In2Ga3N5 (I-4m2)

This crystal was built from In2Ga3As5 (I-4m2; itself made from GaAs by substitution) by replacing As by N.

Method
r2SCAN: meta-GGA DFT (our DFT code), gave the structure
HSE06: hybrid DFT (VASP), at the r2SCAN geometry

Computing times, on virtual CPUs of a shared AMD EPYC server
Method | k-points | One run
r2SCAN (our DFT code) | 8×8×8 | 58 s on 1 CPU
LMBJ (VASP) | 8×8×8 | not given
r2SCAN+SOC (our DFT code) | 8×8×8 | 2.3 min on 1 CPU
HSE06 (VASP) | 4×4×4 | not given
HISS+SOC (our DFT code) | 4×4×4 | 2.8 min on 4 CPUs
One run is the wall time to compute the 10-atom cell from scratch, at fixed geometry with those k-points, plus any analysis of its bands, orbitals and charges, which differs between methods.

For the thermal conductivity, force constants were fitted to randomly displaced supercells, with k-meshes of their own, for the phonons' Boltzmann equation with three-phonon, four-phonon and isotope scattering. The crystal is perfect, ordered and at its 0 K volume, and conduction and scattering by electrons are left out. With r2SCAN or PBEsol, half of about 90 measured crystals came within a fifth and nine in ten within a factor of 2, not counting the softest and most anharmonic, for which no value is given. A random alloy can conduct several times less than an ordered one, and tens of times less if its masses differ widely. A learned potential lacks long-range dipole forces, and is typically 10 to 25% from DFT.

Structure
{"space_group": "I-4m2 (No. 119)", "abc_angstrom": [3.307, 3.307, 23.681], "angles": [90, 90, 90], "sites": [["Ga", "4e", 0, 0, 0.2046], ["Ga", "2a", 0, 0, 0], ["N", "4f", 0, 0.5, 0.1596], ["N", "4f", 0.5, 0, 0.0451], ["N", "2d", 0.5, 0, 0.25], ["In", "4e", 0, 0, 0.3977]]}

Properties
Method | Band gap (eV) | Formation energy (eV/atom) | Volume per atom (Å³) | Mean lattice thermal conductivity at 300 K (W/(m K))
r2SCAN | 0.86 | −0.374 | 12.95 | 76.8
HSE06 | 1.65 | n/a | n/a | n/a

In r2SCAN the gap is direct; the valence edge is mainly N p; the conduction edge is mainly N s, In s and Ga s. The hybrid HISS+SOC in our DFT code disagrees on the band gap, giving 2.36 eV. The tight-binding model GFN1-xTB disagrees on the volume per atom, giving 14.44 Å³.

Stability
At 0 K, r2SCAN finds no imaginary vibration at the zone centre.